Relaxed structures: MgTe

Films of MgTe with (001) faces were cut to different thicknesses. Each has the bulk's composition, and bare surfaces. The in-plane lattice was held at the bulk's, and all atoms relaxed.

The (001) surface of MgTe (Fm-3m), 9.0 Å film, relaxed in r2SCAN:
6
Lattice="4.2067 0 0 0 4.2067 0 0 0 18.9728" pbc="T T F"
Te 0 1.402 6.426
Mg 2.103 3.506 6.664
Mg 0 1.402 9.486
Te 2.103 3.506 9.486
Mg 2.103 3.506 12.309
Te 0 1.402 12.546

The (001) surface of MgTe (Fm-3m), 9.0 Å film, relaxed in PBE:
6
Lattice="4.2251 0 0 0 4.2251 0 0 0 18.9728" pbc="T T F"
Te 0 1.408 6.415
Mg 2.113 3.521 6.653
Mg 0 1.408 9.486
Te 2.113 3.521 9.486
Mg 2.113 3.521 12.32
Te 0 1.408 12.558

The (001) surface of MgTe (Fm-3m), 11.9 Å film, relaxed in r2SCAN:
8
Lattice="4.2067 0 0 0 4.2067 0 0 0 21.9593" pbc="T T F"
Te 0 1.402 6.36
Mg 2.103 3.506 6.742
Mg 0 1.402 9.288
Te 2.103 3.506 9.562
Te 0 1.402 12.397
Mg 2.103 3.506 12.671
Mg 0 1.402 15.217
Te 2.103 3.506 15.599

The (001) surface of MgTe (Fm-3m), 11.9 Å film, relaxed in PBE:
8
Lattice="4.2251 0 0 0 4.2251 0 0 0 21.9593" pbc="T T F"
Te 0 1.408 6.318
Mg 2.113 3.521 6.741
Mg 0 1.408 9.245
Te 2.113 3.521 9.571
Te 0 1.408 12.388
Mg 2.113 3.521 12.714
Mg 0 1.408 15.218
Te 2.113 3.521 15.642

The (001) surface of MgTe (Fm-3m), 14.9 Å film, relaxed in r2SCAN:
10
Lattice="4.2067 0 0 0 4.2067 0 0 0 24.9457" pbc="T T F"
Te 0 1.402 6.401
Mg 2.103 3.506 6.716
Mg 0 1.402 9.38
Te 2.103 3.506 9.535
Te 0 1.402 12.473
Mg 2.103 3.506 12.473
Te 2.103 3.506 15.41
Mg 0 1.402 15.566
Mg 2.103 3.506 18.229
Te 0 1.402 18.545

The (001) surface of MgTe (Fm-3m), 14.9 Å film, relaxed in PBE:
10
Lattice="4.2251 0 0 0 4.2251 0 0 0 24.9457" pbc="T T F"
Te 0 1.408 6.365
Mg 2.113 3.521 6.699
Mg 0 1.408 9.352
Te 2.113 3.521 9.527
Te 0 1.408 12.473
Mg 2.113 3.521 12.473
Te 2.113 3.521 15.418
Mg 0 1.408 15.593
Mg 2.113 3.521 18.247
Te 0 1.408 18.581

The (001) surface of MgTe (Fm-3m), 17.9 Å film, relaxed in r2SCAN:
12
Lattice="4.2067 0 0 0 4.2067 0 0 0 27.9321" pbc="T T F"
Te 0 1.402 6.39
Mg 2.103 3.506 6.737
Mg 0 1.402 9.343
Te 2.103 3.506 9.556
Te 0 1.402 12.439
Mg 2.103 3.506 12.561
Mg 0 1.402 15.371
Te 2.103 3.506 15.494
Te 0 1.402 18.376
Mg 2.103 3.506 18.589
Mg 0 1.402 21.195
Te 2.103 3.506 21.542

The (001) surface of MgTe (Fm-3m), 17.9 Å film, relaxed in PBE:
12
Lattice="4.2251 0 0 0 4.2251 0 0 0 27.9321" pbc="T T F"
Te 0 1.408 6.338
Mg 2.113 3.521 6.719
Mg 0 1.408 9.293
Te 2.113 3.521 9.549
Te 0 1.408 12.418
Mg 2.113 3.521 12.577
Mg 0 1.408 15.355
Te 2.113 3.521 15.515
Te 0 1.408 18.383
Mg 2.113 3.521 18.64
Mg 0 1.408 21.213
Te 2.113 3.521 21.594
